Relaxed structures: Ta2CS2

Sheets with different numbers of (0001) layers were taken from layered Ta2CS2, stacked as in the bulk. Indices refer to the conventional cell of the ordered crystal (R-3m). Each sheet stands free in vacuum, and its atoms and in-plane lattice relaxed.

A sheet of Ta2CS2 (R-3m), 1 layer, relaxed in PBE+D3(BJ) (VASP):
5
Lattice="3.2586 0 0 -1.6293 2.8221 0 0 0 18.6092" pbc="T T F"
S 0 1.881 6.491
Ta 1.629 0.941 8.118
C 0 0 9.305
Ta 0 1.881 10.491
S 1.629 0.941 12.118

A sheet of Ta2CS2 (R-3m), 2 layers, relaxed in PBE+D3(BJ) (VASP):
10
Lattice="3.2583 0 0 -1.6292 2.8218 0 0 0 26.9931" pbc="T T F"
S 0 1.881 6.492
Ta 1.629 0.941 8.12
C 0 0 9.302
Ta 0 1.881 10.49
S 1.629 0.941 12.11
S 0 0 14.883
Ta 0 1.881 16.503
C 1.629 0.941 17.692
Ta 0 0 18.873
S 0 1.881 20.501
